Relaxed structures: Co2Ni3Cu2

Biaxial strain was applied to Co2Ni3Cu2 in the (0001) plane. Positive strain is tensile. The atoms and the rest of the lattice relaxed, so that the only stress is the imposed one.

Co2Ni3Cu2 (R3m), -1% biaxial strain in the (0001) plane, spin-polarized, relaxed in PBE:
{"group": "R3m", "cell": {"a": 2.476, "c": 43.585}, "sites": [["Co", "3a", 0, 0, 0.0003], ["Co", "3a", 0, 0, 0.5733], ["Cu", "3a", 0, 0, 0.1418], ["Cu", "3a", 0, 0, 0.8577], ["Ni", "3a", 0, 0, 0.2865], ["Ni", "3a", 0, 0, 0.4271], ["Ni", "3a", 0, 0, 0.7133]]}

Co2Ni3Cu2 (R3m), -2% biaxial strain in the (0001) plane, spin-polarized, relaxed in PBE:
{"group": "R3m", "cell": {"a": 2.451, "c": 43.843}, "sites": [["Co", "3a", 0, 0, 0.4267], ["Co", "3a", 0, 0, 0.9998], ["Cu", "3a", 0, 0, 0.1422], ["Cu", "3a", 0, 0, 0.8582], ["Ni", "3a", 0, 0, 0.2867], ["Ni", "3a", 0, 0, 0.573], ["Ni", "3a", 0, 0, 0.7134]]}

Co2Ni3Cu2 (R3m), -3% biaxial strain in the (0001) plane, spin-polarized, relaxed in PBE:
{"group": "R3m", "cell": {"a": 2.426, "c": 44.104}, "sites": [["Co", "3a", 0, 0, 0.0002], ["Co", "3a", 0, 0, 0.5734], ["Cu", "3a", 0, 0, 0.1417], ["Cu", "3a", 0, 0, 0.8578], ["Ni", "3a", 0, 0, 0.2866], ["Ni", "3a", 0, 0, 0.427], ["Ni", "3a", 0, 0, 0.7133]]}

Co2Ni3Cu2 (R3m), -3% biaxial strain in the (0001) plane, other dimensions held, spin-polarized, relaxed in PBE:
{"group": "R3m", "cell": {"a": 2.426, "c": 43.327}, "sites": [["Co", "3a", 0, 0, 0.0002], ["Co", "3a", 0, 0, 0.5731], ["Cu", "3a", 0, 0, 0.1419], ["Cu", "3a", 0, 0, 0.8577], ["Ni", "3a", 0, 0, 0.2865], ["Ni", "3a", 0, 0, 0.4272], ["Ni", "3a", 0, 0, 0.7134]]}
